V4AuSiC2 (P-6m2)

This crystal was modelled from Ta4AuSiC2 (P-6m2) by replacing Ta by V.

r2SCAN: meta-GGA DFT, gave the structure
HSE06: hybrid DFT, relaxed for itself

Computing times, on virtual CPUs of a shared AMD EPYC server
Method | k-points | One run
r2SCAN | 14×14×3 | 62 s on 1 CPU
r2SCAN+SOC | 14×14×3 | 1.8 min on 12 CPUs
HISS | 11×11×3 | 69 s on 4 CPUs
HSE06 | 11×11×3 | 47 s on 4 CPUs
PBEsol+DMFT (w2dynamics) | 18×18×4 | not given
One run is the wall time to compute the 8-atom cell from scratch, at fixed geometry with those k-points, plus any analysis of its bands, orbitals and charges, which differs between methods. DMFT's k-points and times are for primitive cells, which can have fewer atoms, and one run covers its bands and all the iterations of its loop.

The formation energy's elemental references include diamond-cubic C. The resistivity is only the part that phonons cause in a perfect, ordered crystal, by the Boltzmann equation with harmonic phonons and no thermal expansion. In tests, half of 74 compounds measured 1.1 to 2 times r2SCAN's value, or 1.2 to 2.1 times PBEsol's, in part from their defects. A quarter measured more, carbides often several times as much, and a few about a third less than was computed. Spin-orbit coupling is left out, and can matter with Au: in tests with Ta, W, Re, Ir and Pt, leaving it out put the resistivity 4 to 36% low. The mean over directions is the inverse of the mean conductivity, and is near a polycrystal's value. HSE06 tends to make a metal's bands too wide and its moments too large, so a GGA is often nearer to measurement.

data_V4AuSiC2
_symmetry_space_group_name_H-M 'P-6m2'
_symmetry_Int_Tables_number 187
_cell_length_a 2.947
_cell_length_b 2.947
_cell_length_c 12.575
_cell_angle_alpha 90
_cell_angle_beta 90
_cell_angle_gamma 120
loop_
_atom_site_label
_atom_site_fract_x
_atom_site_fract_y
_atom_site_fract_z
C1 0.3333 0.6667 0.2608
Si1 0 0 0.5
V1 0.6667 0.3333 0.3494
V2 0 0 0.1782
Au1 0.6667 0.3333 0

Method | Formation energy (eV/atom) | Volume per atom (Å³) | Resistivity from phonons at 300 K (mean over directions), in μΩ cm
r2SCAN | −0.531 | 11.82 | 40.2
HSE06 | −0.555 | 11.66 | n/a

It has no band gap in r2SCAN, and the states at the Fermi level are mainly V d. It has none in HISS or HSE06 either. Dynamical mean-field theory (PBEsol+DMFT in w2dynamics; U = 4.9 eV and J = 0.64 eV on V d) describes the paramagnet at 600 K. Such results depend on U and J. The paramagnet is a Fermi liquid. It has a mass enhancement of 1.2 and no large unscreened d moment.

At 0 K, r2SCAN finds no imaginary vibration in a supercell of 400 atoms.